Relaxed structures: SrSiAs

In SrSiAs, every As atom was replaced by P or Sb. Each began in the structure of SrSiAs, and the atoms and the lattice relaxed within its symmetry.

SrSiP (R3), held on the lattice of SrSiAs, relaxed in PBEsol:
{"group": "R3", "cell": {"a": 9.749, "c": 10.989}, "sites": [["P", "3a", 0, 0, 0.8387], ["P", "9b", 0.0411, 0.4232, 0.5239], ["Si", "3a", 0, 0, 0.4247], ["Si", "9b", 0.134, 0.3924, 0.056], ["Sr", "3a", 0, 0, 0.1311], ["Sr", "9b", 0.038, 0.7743, 0.622]]}
